Computed properties of Rb3NaTe2O6 (P-3)

This crystal was modelled from K2TeO3 (P-3) by replacing 25% of the K by Na in an ordered pattern, then replacing K by Rb.

How was it computed?
Structure relaxed by r2SCAN in the program VASP. Also run on that structure: the hybrid HSE06 (VASP). Relaxed separately: PBEsol (VASP).

Computing times, on virtual CPUs of a shared Intel Xeon server
Method | k-points | One run
r2SCAN (VASP) | 5×5×4 | 4.7 min on 1 CPU
PBEsol (VASP) | 5×5×4 | 2.5 min on 1 CPU
MS2 (VASP) | 5×5×4 | 9.5 min on 1 CPU
HSE06 (VASP) | 3×3×2 | 2.7 min on 6 CPUs
One run is the wall time to compute the 12-atom cell from scratch, at fixed geometry with those k-points, plus any analysis of its bands, orbitals and charges, which differs between methods.

A machine-learned potential finds that this structure, once disturbed, distorts and gains at least 26 meV per atom. Spin-orbit coupling is left out of the properties listed below, though the crystal holds Te.

Where are the atoms?
The crystal is trigonal (P-3). Its primitive cell in extended XYZ format, in Å:
12
Lattice="-3.126 5.4144 0 -3.126 -5.4144 0 0 0 7.0987" pbc="T T T"
O -3.5 3.417 5.435
O -1.543 1.322 5.435
O -4.335 0.675 5.435
O -2.752 -3.417 1.664
O -1.917 -0.675 1.664
O -4.709 -1.322 1.664
Na 0 0 0
Rb -3.126 -1.805 4.382
Rb 0 0 3.549
Rb -3.126 1.805 2.717
Te -3.126 1.805 6.295
Te -3.126 -1.805 0.804

Rb has 6 O at 2.77 to 3.18 Å; Na has 6 O at 2.63 Å; Te has 3 O at 1.87 Å.

What is known of its stability?
At 0 K, the machine-learned potential MACE-MPA-0 finds no imaginary vibration in a supercell of 48 atoms.

What does the calculation predict?
Property | r2SCAN | HSE06 | PBEsol
Band gap (eV) | 3.95 | 4.82 | 3.46
Formation energy (eV/atom) | −1.633 | n/a | −1.518
Volume per atom (Å³) | 20.03 | n/a | 19.76
Harmonic-mean electron mass (m_e) | 1.251 | n/a | 1.221
Harmonic-mean hole mass (m_e) | 1.65 | n/a | 1.44

In r2SCAN the gap is indirect; the valence edge is mainly O p; the conduction edge is mainly O p and Te p.